Monoclinic Y3In2Al2GaN8 from first principles

This crystal was derived from Y3In2Al3N8 (Cm; itself made from Y3ScN4 by substitution) by replacing 33.3% of the Al by Ga in an ordered pattern.

How was it computed?
PBEsol: plane-wave DFT (our DFT code), gave the structure
PBE0@PBE: hybrid DFT (GPAW), at the PBEsol geometry
PET-OMAD-S: machine-learned potential, relaxed for itself

The PBE0@PBE k-mesh misses a band edge, which was reached by a step of 0.41 eV along the PBEsol bands.

What does the calculation predict?
Property | PBEsol | PBE0@PBE | PET-OMAD-S
Band gap (eV) | 1.26 | 3.09 | n/a
Formation energy (eV/atom) | −0.841 | n/a | −0.876
Volume per atom (Å³) | 11.91 | n/a | 11.88
Mean static permittivity | 47.5 | n/a | n/a

In PBEsol the gap is indirect; the valence edge is mainly N p; the conduction edge is mainly Y d.

What is known of its stability?
At 0 K, PBEsol finds no imaginary vibration at the zone centre.

Where are the atoms?
The crystal is monoclinic (Cm). Its primitive cell in POSCAR format:
Y3In2Al2GaN8
1.0
0 3.2141 0
-0.5538 0 5.6287
10.5435 -1.6071 -0.1194
N Ga Al Y In
8 1 2 3 2
Direct
0.5524 0.1948 0.1047
0.1843 0.0451 0.3686
0.9271 0.3173 0.8542
0.3197 0.4466 0.6394
0.0717 0.7269 0.1433
0.6866 0.569 0.3733
0.4311 0.7847 0.8623
0.8231 0.9434 0.6462
0.3741 0.1445 0.7482
0.8777 0.623 0.7553
0.6308 0.8447 0.2615
0.7527 0.2486 0.5055
0.1189 0.3613 0.2378
0.2568 0.7522 0.5136
0.9964 0.9931 0.9927
0.4967 0.5049 0.9935

Computing times, on virtual CPUs of a shared Intel Xeon (Granite Rapids) server
Method | k-points | One run
PBEsol (our DFT code) | 7×4×7 | 3.8 min on 1 CPU
mBJ (VASP) | 7×4×7 | not given
PBE0@PBE (GPAW) | 4×3×4 | not given
PET-OMAD-S | n/a | under 1 s on 1 CPU
One run is the wall time to compute the 16-atom cell from scratch, at fixed geometry with those k-points, plus any analysis of its bands, orbitals and charges, which differs between methods.